Relaxed structures: Nb3Ir

The amount of Ga in Nb3Ir was varied, by putting it in place of one Ir atom in cells of 64, 32 and 16 atoms. In each cell the atoms and the lattice relaxed.

Nb3Ir (Pm-3n), relaxed in AM05 (Quantum ESPRESSO):
{"group": "Pm-3n", "cell": {"a": 5.106}, "sites": [["Ir", "2a", 0, 0, 0], ["Nb", "6c", 0, 0.5, 0.25]]}

Nb3Ir (Pm-3n), relaxed in TPSS (VASP):
{"group": "Pm-3n", "cell": {"a": 5.143}, "sites": [["Ir", "2a", 0, 0, 0], ["Nb", "6c", 0, 0.5, 0.25]]}

Nb3Ir (Pm-3n), relaxed in rev-vdW-DF2 (CP2K):
{"group": "Pm-3n", "cell": {"a": 5.141}, "sites": [["Ir", "2a", 0, 0, 0], ["Nb", "6c", 0, 0.5, 0.25]]}

Ga substituting for Ir in Nb3Ir (Pm-3n), 6.25% Ga, relaxed in r2SCAN (our DFT code):
{"group": "Pm-3", "cell": {"a": 10.296}, "sites": [["Ga", "1a", 0, 0, 0], ["Ir", "1b", 0.5, 0.5, 0.5], ["Ir", "3c", 0, 0.5, 0.5], ["Ir", "3d", 0, 0, 0.5], ["Ir", "8i", 0.2507, 0.2507, 0.2507], ["Nb", "12j", 0, 0.2487, 0.1271], ["Nb", "12j", 0, 0.2504, 0.3758], ["Nb", "12k", 0.1251, 0.5, 0.2492], ["Nb", "12k", 0.2502, 0.3752, 0.5]]}

Ga substituting for Ir in Nb3Ir (Pm-3n), 6.25% Ga, relaxed in PBEsol (our DFT code):
{"group": "Pm-3", "cell": {"a": 10.221}, "sites": [["Ga", "1a", 0, 0, 0], ["Ir", "1b", 0.5, 0.5, 0.5], ["Ir", "3c", 0, 0.5, 0.5], ["Ir", "3d", 0, 0, 0.5], ["Ir", "8i", 0.2504, 0.2504, 0.2504], ["Nb", "12j", 0, 0.2492, 0.127], ["Nb", "12j", 0, 0.2505, 0.3757], ["Nb", "12k", 0.1251, 0.5, 0.2492], ["Nb", "12k", 0.2502, 0.3752, 0.5]]}

Ga substituting for Ir in Nb3Ir (Pm-3n), 6.25% Ga, relaxed in HSE06 (our DFT code):
{"group": "Pm-3", "cell": {"a": 10.253}, "sites": [["Ga", "1a", 0, 0, 0], ["Ir", "1b", 0.5, 0.5, 0.5], ["Ir", "3c", 0, 0.5, 0.5], ["Ir", "3d", 0, 0, 0.5], ["Ir", "8i", 0.2512, 0.2512, 0.2512], ["Nb", "12j", 0, 0.2479, 0.1273], ["Nb", "12j", 0, 0.2504, 0.3761], ["Nb", "12k", 0.1251, 0.5, 0.2492], ["Nb", "12k", 0.2503, 0.3752, 0.5]]}

Ga substituting for Ir in Nb3Ir (Pm-3n), 12.5% Ga, relaxed in r2SCAN (our DFT code):
{"group": "Im-3", "cell": {"a": 10.298}, "sites": [["Ga", "2a", 0, 0, 0], ["Ir", "6b", 0, 0, 0.5], ["Ir", "8c", 0.25, 0.25, 0.25], ["Nb", "24g", 0, 0.1268, 0.2488], ["Nb", "24g", 0, 0.3759, 0.251]]}

Ga substituting for Ir in Nb3Ir (Pm-3n), 12.5% Ga, relaxed in PBEsol (our DFT code):
{"group": "Im-3", "cell": {"a": 10.223}, "sites": [["Ga", "2a", 0, 0, 0], ["Ir", "6b", 0, 0, 0.5], ["Ir", "8c", 0.25, 0.25, 0.25], ["Nb", "24g", 0, 0.1267, 0.2492], ["Nb", "24g", 0, 0.3757, 0.2511]]}

Ga substituting for Ir in Nb3Ir (Pm-3n), 12.5% Ga, relaxed in HSE06 (our DFT code):
{"group": "Im-3", "cell": {"a": 10.256}, "sites": [["Ga", "2a", 0, 0, 0], ["Ir", "6b", 0, 0, 0.5], ["Ir", "8c", 0.25, 0.25, 0.25], ["Nb", "24g", 0, 0.127, 0.2487], ["Nb", "24g", 0, 0.3761, 0.251]]}

Ga substituting for Ir in Nb3Ir (Pm-3n), 25% Ga, relaxed in r2SCAN (our DFT code):
{"group": "Fm-3", "cell": {"a": 10.299}, "sites": [["Ga", "4a", 0, 0, 0], ["Ir", "4b", 0, 0, 0.5], ["Ir", "8c", 0.25, 0.25, 0.25], ["Nb", "48h", 0, 0.1263, 0.2497]]}

Ga substituting for Ir in Nb3Ir (Pm-3n), 25% Ga, relaxed in PBEsol (our DFT code):
{"group": "Fm-3", "cell": {"a": 10.223}, "sites": [["Ga", "4a", 0, 0, 0], ["Ir", "4b", 0, 0, 0.5], ["Ir", "8c", 0.25, 0.25, 0.25], ["Nb", "48h", 0, 0.1263, 0.2499]]}

Ga substituting for Ir in Nb3Ir (Pm-3n), 25% Ga, relaxed in AM05 (Quantum ESPRESSO):
{"group": "Fm-3", "cell": {"a": 10.215}, "sites": [["Ga", "4a", 0, 0, 0], ["Ir", "4b", 0, 0, 0.5], ["Ir", "8c", 0.25, 0.25, 0.25], ["Nb", "48h", 0, 0.1264, 0.25]]}

Ga substituting for Ir in Nb3Ir (Pm-3n), 25% Ga, relaxed in TPSS (VASP):
{"group": "Fm-3", "cell": {"a": 10.286}, "sites": [["Ga", "4a", 0, 0, 0], ["Ir", "4b", 0, 0, 0.5], ["Ir", "8c", 0.25, 0.25, 0.25], ["Nb", "48h", 0, 0.1262, 0.2497]]}

Ga substituting for Ir in Nb3Ir (Pm-3n), 25% Ga, relaxed in HISS (our DFT code):
{"group": "Fm-3", "cell": {"a": 10.244}, "sites": [["Ga", "4a", 0, 0, 0], ["Ir", "4b", 0, 0, 0.5], ["Ir", "8c", 0.25, 0.25, 0.25], ["Nb", "48h", 0, 0.1262, 0.2498]]}

Ga substituting for Ir in Nb3Ir (Pm-3n), 25% Ga, relaxed in HSE06 (our DFT code):
{"group": "Fm-3", "cell": {"a": 10.259}, "sites": [["Ga", "4a", 0, 0, 0], ["Ir", "4b", 0, 0, 0.5], ["Ir", "8c", 0.25, 0.25, 0.25], ["Nb", "48h", 0, 0.1263, 0.2496]]}

Ga substituting for Ir in Nb3Ir (Pm-3n), 25% Ga, relaxed in rev-vdW-DF2 (CP2K):
{"group": "Fm-3", "cell": {"a": 10.286}, "sites": [["Ga", "4a", 0, 0, 0], ["Ir", "4b", 0, 0, 0.5], ["Ir", "8c", 0.25, 0.25, 0.25], ["Nb", "48h", 0, 0.1262, 0.25]]}
